Relaxed structures: MgGa2SiN4

Hydrostatic pressure was applied to MgGa2SiN4. The atoms and the lattice relaxed at each pressure.

MgGa2SiN4 (I-42m), relaxed in LDA (GPAW):
{"group": "I-42m", "cell": {"a": 4.534, "c": 8.501}, "sites": [["Ga", "4d", 0, 0.5, 0.25], ["Mg", "2a", 0, 0, 0], ["N", "8i", 0.2224, 0.2224, 0.619], ["Si", "2b", 0, 0, 0.5]]}

MgGa2SiN4 (I-42m), relaxed in r2SCAN+D3(BJ) (our DFT code):
{"group": "I-42m", "cell": {"a": 4.524, "c": 8.472}, "sites": [["Ga", "4d", 0, 0.5, 0.25], ["Mg", "2a", 0, 0, 0], ["N", "8i", 0.2214, 0.2214, 0.6207], ["Si", "2b", 0, 0, 0.5]]}

MgGa2SiN4 (I-42m), at 3 GPa, relaxed in r2SCAN (our DFT code):
{"group": "I-42m", "cell": {"a": 4.518, "c": 8.455}, "sites": [["Ga", "4d", 0, 0.5, 0.25], ["Mg", "2a", 0, 0, 0], ["N", "8i", 0.2215, 0.2215, 0.6207], ["Si", "2b", 0, 0, 0.5]]}

MgGa2SiN4 (I-42m), at 3 GPa, relaxed in PBEsol (our DFT code):
{"group": "I-42m", "cell": {"a": 4.524, "c": 8.445}, "sites": [["Ga", "4d", 0, 0.5, 0.25], ["Mg", "2a", 0, 0, 0], ["N", "8i", 0.2219, 0.2219, 0.6209], ["Si", "2b", 0, 0, 0.5]]}

MgGa2SiN4 (I-42m), at 3 GPa, relaxed in LDA (GPAW):
{"group": "I-42m", "cell": {"a": 4.515, "c": 8.451}, "sites": [["Ga", "4d", 0, 0.5, 0.25], ["Mg", "2a", 0, 0, 0], ["N", "8i", 0.2228, 0.2228, 0.6189], ["Si", "2b", 0, 0, 0.5]]}

MgGa2SiN4 (I-42m), at 3 GPa, relaxed in r2SCAN+D3(BJ) (our DFT code):
{"group": "I-42m", "cell": {"a": 4.505, "c": 8.422}, "sites": [["Ga", "4d", 0, 0.5, 0.25], ["Mg", "2a", 0, 0, 0], ["N", "8i", 0.2218, 0.2218, 0.6207], ["Si", "2b", 0, 0, 0.5]]}

MgGa2SiN4 (I-42m), at 6 GPa, relaxed in r2SCAN (our DFT code):
{"group": "I-42m", "cell": {"a": 4.499, "c": 8.406}, "sites": [["Ga", "4d", 0, 0.5, 0.25], ["Mg", "2a", 0, 0, 0], ["N", "8i", 0.2219, 0.2219, 0.6207], ["Si", "2b", 0, 0, 0.5]]}

MgGa2SiN4 (I-42m), at 6 GPa, relaxed in PBEsol (our DFT code):
{"group": "I-42m", "cell": {"a": 4.505, "c": 8.392}, "sites": [["Ga", "4d", 0, 0.5, 0.25], ["Mg", "2a", 0, 0, 0], ["N", "8i", 0.2223, 0.2223, 0.6209], ["Si", "2b", 0, 0, 0.5]]}

MgGa2SiN4 (I-42m), at 6 GPa, relaxed in LDA (GPAW):
{"group": "I-42m", "cell": {"a": 4.498, "c": 8.402}, "sites": [["Ga", "4d", 0, 0.5, 0.25], ["Mg", "2a", 0, 0, 0], ["N", "8i", 0.2232, 0.2232, 0.6188], ["Si", "2b", 0, 0, 0.5]]}

MgGa2SiN4 (I-42m), at 6 GPa, relaxed in r2SCAN+D3(BJ) (our DFT code):
{"group": "I-42m", "cell": {"a": 4.486, "c": 8.374}, "sites": [["Ga", "4d", 0, 0.5, 0.25], ["Mg", "2a", 0, 0, 0], ["N", "8i", 0.2222, 0.2222, 0.6206], ["Si", "2b", 0, 0, 0.5]]}

MgGa2SiN4 (I-42m), at 9 GPa, relaxed in r2SCAN (our DFT code):
{"group": "I-42m", "cell": {"a": 4.481, "c": 8.36}, "sites": [["Ga", "4d", 0, 0.5, 0.25], ["Mg", "2a", 0, 0, 0], ["N", "8i", 0.2223, 0.2223, 0.6206], ["Si", "2b", 0, 0, 0.5]]}

MgGa2SiN4 (I-42m), at 9 GPa, relaxed in PBEsol (our DFT code):
{"group": "I-42m", "cell": {"a": 4.487, "c": 8.341}, "sites": [["Ga", "4d", 0, 0.5, 0.25], ["Mg", "2a", 0, 0, 0], ["N", "8i", 0.2226, 0.2226, 0.6208], ["Si", "2b", 0, 0, 0.5]]}

MgGa2SiN4 (I-42m), at 9 GPa, relaxed in LDA (GPAW):
{"group": "I-42m", "cell": {"a": 4.482, "c": 8.353}, "sites": [["Ga", "4d", 0, 0.5, 0.25], ["Mg", "2a", 0, 0, 0], ["N", "8i", 0.2236, 0.2236, 0.6186], ["Si", "2b", 0, 0, 0.5]]}

MgGa2SiN4 (I-42m), at 9 GPa, relaxed in r2SCAN+D3(BJ) (our DFT code):
{"group": "I-42m", "cell": {"a": 4.469, "c": 8.327}, "sites": [["Ga", "4d", 0, 0.5, 0.25], ["Mg", "2a", 0, 0, 0], ["N", "8i", 0.2225, 0.2225, 0.6206], ["Si", "2b", 0, 0, 0.5]]}
